Relaxed structures: CsLiMoO4

In CsLiMoO4, one Li atom in 4 was replaced by Mg, Co or Pb. All runs used one cell of 28 atoms, in which the atoms and the lattice relaxed.

CsLiMoO4 (F-43m), relaxed in PBEsol:
{"group": "F-43m", "cell": {"a": 8.406}, "sites": [["Cs", "4c", 0.25, 0.25, 0.25], ["Li", "4b", 0, 0, 0.5], ["Mo", "4d", 0.25, 0.25, 0.75], ["O", "16e", 0.1288, 0.1288, 0.6288]]}

CsLiMoO4 (F-43m), relaxed in r2SCAN+rVV10:
{"group": "F-43m", "cell": {"a": 8.368}, "sites": [["Cs", "4c", 0.25, 0.25, 0.25], ["Li", "4b", 0, 0, 0.5], ["Mo", "4d", 0.25, 0.25, 0.75], ["O", "16e", 0.1284, 0.1284, 0.6284]]}

Mg substituting for Li in CsLiMoO4 (F-43m), 1 in 4, spin-polarized, relaxed in PBEsol:
{"group": "P-43m", "cell": {"a": 8.476}, "sites": [["Cs", "4e", 0.2252, 0.2252, 0.2252], ["Li", "3d", 0, 0, 0.5], ["Mg", "1b", 0.5, 0.5, 0.5], ["Mo", "4e", 0.2469, 0.2469, 0.7531], ["O", "4e", 0.3694, 0.3694, 0.6306], ["O", "12i", 0.1247, 0.1247, 0.6358]]}

Mg substituting for Li in CsLiMoO4 (F-43m), 1 in 4, spin-polarized, relaxed in r2SCAN+rVV10:
{"group": "P-43m", "cell": {"a": 8.436}, "sites": [["Cs", "4e", 0.2334, 0.2334, 0.2334], ["Li", "3d", 0, 0, 0.5], ["Mg", "1b", 0.5, 0.5, 0.5], ["Mo", "4e", 0.2468, 0.2468, 0.7532], ["O", "4e", 0.37, 0.37, 0.63], ["O", "12i", 0.125, 0.125, 0.6339]]}

Co substituting for Li in CsLiMoO4 (F-43m), 1 in 4, spin-polarized, relaxed in PBEsol:
{"group": "P-43m", "cell": {"a": 8.431}, "sites": [["Co", "1b", 0.5, 0.5, 0.5], ["Cs", "4e", 0.2381, 0.2381, 0.2381], ["Li", "3d", 0, 0, 0.5], ["Mo", "4e", 0.2489, 0.2489, 0.7511], ["O", "4e", 0.3711, 0.3711, 0.6289], ["O", "12i", 0.1274, 0.1274, 0.6308]]}

Co substituting for Li in CsLiMoO4 (F-43m), 1 in 4, spin-polarized, relaxed in r2SCAN+rVV10:
{"group": "P-43m", "cell": {"a": 8.413}, "sites": [["Co", "1b", 0.5, 0.5, 0.5], ["Cs", "4e", 0.2405, 0.2405, 0.2405], ["Li", "3d", 0, 0, 0.5], ["Mo", "4e", 0.2476, 0.2476, 0.7524], ["O", "4e", 0.3704, 0.3704, 0.6296], ["O", "12i", 0.1264, 0.1264, 0.6313]]}

Pb substituting for Li in CsLiMoO4 (F-43m), 1 in 4, spin-polarized, relaxed in PBEsol:
{"group": "P-43m", "cell": {"a": 8.791}, "sites": [["Cs", "4e", 0.2095, 0.2095, 0.2095], ["Li", "3d", 0, 0, 0.5], ["Mo", "4e", 0.2311, 0.2311, 0.7689], ["O", "4e", 0.348, 0.348, 0.652], ["O", "12i", 0.1143, 0.1143, 0.6527], ["Pb", "1b", 0.5, 0.5, 0.5]]}
